Relaxed structures: MoSiC2

In MoSiC2, every Si atom was replaced by Ti, Ge or Zr. Each began in the structure of MoSiC2, and the atoms and the lattice relaxed within its symmetry.

MoTiC2 (P3m1), relaxed in PBEsol:
{"group": "P3m1", "cell": {"a": 3.53, "c": 8.548}, "sites": [["C", "1a", 0, 0, 0.2248], ["C", "1b", "1/3", "2/3", 0.7071], ["C", "1c", "2/3", "1/3", 0.4657], ["C", "1c", "2/3", "1/3", 0.9694], ["Mo", "1b", "1/3", "2/3", 0.96], ["Mo", "1c", "2/3", "1/3", 0.2253], ["Ti", "1a", 0, 0, 0.4747], ["Ti", "1c", "2/3", "1/3", 0.7248]]}

MoZrC2 (P3m1), unstable to distortion according to a learned potential, relaxed in PBEsol:
{"group": "P3m1", "cell": {"a": 3.658, "c": 8.932}, "sites": [["C", "1a", 0, 0, 0.2117], ["C", "1b", "1/3", "2/3", 0.7029], ["C", "1c", "2/3", "1/3", 0.4489], ["C", "1c", "2/3", "1/3", 0.9807], ["Mo", "1b", "1/3", "2/3", 0.9849], ["Mo", "1c", "2/3", "1/3", 0.216], ["Zr", "1a", 0, 0, 0.4694], ["Zr", "1c", "2/3", "1/3", 0.7375]]}

MoTiC2 (P3m1), held on the lattice of MoSiC2, relaxed in PBEsol:
{"group": "P3m1", "cell": {"a": 3.097, "c": 10.985}, "sites": [["C", "1a", 0, 0, 0.2559], ["C", "1b", "1/3", "2/3", 0.7524], ["C", "1c", "2/3", "1/3", 0.007], ["C", "1c", "2/3", "1/3", 0.5041], ["Mo", "1b", "1/3", "2/3", 0.9262], ["Mo", "1c", "2/3", "1/3", 0.1845], ["Ti", "1a", 0, 0, 0.4382], ["Ti", "1c", "2/3", "1/3", 0.6837]]}
